Computed properties of Sr2Mn2ZnBi3 (I4mm)

The starting structure is that of SrMnBi2 (I4/mmm), with 1/4 of the Bi replaced by Zn in one ordered arrangement.

How was it computed?
We optimised the atoms and lattice with plane-wave PBEsol, keeping the symmetry. We then ran r2SCAN on the result. For comparison we relaxed it with the machine-learned potential SevenNet-0.

Computing times, on virtual CPUs of a shared Intel Xeon (Granite Rapids) server
Method | k-points | One run
PBEsol | 9×9×9 | 2.2 min on 4 CPUs
r2SCAN | 9×9×9 | 7.7 min on 2 CPUs
SevenNet-0 | n/a | under 1 s on 1 CPU
One run is the wall time to compute the 8-atom cell from scratch, at fixed geometry with those k-points, plus any analysis of its bands, orbitals and charges, which differs between methods.

The density of states is a broadened average over interpolated bands, and can be 20% or more from the value at the Fermi level itself. The formation energy's elemental references include antiferromagnetic fcc Mn. Bulk Sr2Mn2ZnBi3 was computed with parallel spins. At its relaxed geometry under PBEsol, the lower of two antiparallel starts ends within 15 meV per magnetic atom, so the true order is left open.

Where are the atoms?
data_Sr2Mn2ZnBi3
_symmetry_space_group_name_H-M 'I4mm'
_symmetry_Int_Tables_number 107
_cell_length_a 4.501
_cell_length_b 4.501
_cell_length_c 21.664
_cell_angle_alpha 90
_cell_angle_beta 90
_cell_angle_gamma 90
loop_
_atom_site_label
_atom_site_fract_x
_atom_site_fract_y
_atom_site_fract_z
Mn1 0 0.5 0.2433
Zn1 0 0 0.6938
Sr1 0 0 0.1259
Sr2 0 0 0.8748
Bi1 0 0.5 0.4999
Bi2 0 0 0.3191

What does the calculation predict?
Property | Method and value
Formation energy (eV/atom) | PBEsol gives −0.110, SevenNet-0 gives −0.220
Spin moment per atom (μB) | PBEsol gives 0.88, r2SCAN gives 0.91
Volume per atom (Å³) | PBEsol gives 27.43, SevenNet-0 gives 29.62
Bulk modulus (GPa) | SevenNet-0 gives 34
Density of states at E_F (states/eV per atom) | PBEsol gives 0.63, r2SCAN gives 0.29

It has no band gap in PBEsol, and the states at the Fermi level are mainly Mn d and Bi p.

What is known of its stability?
At 0 K, SevenNet-0 finds no imaginary vibration at the zone centre.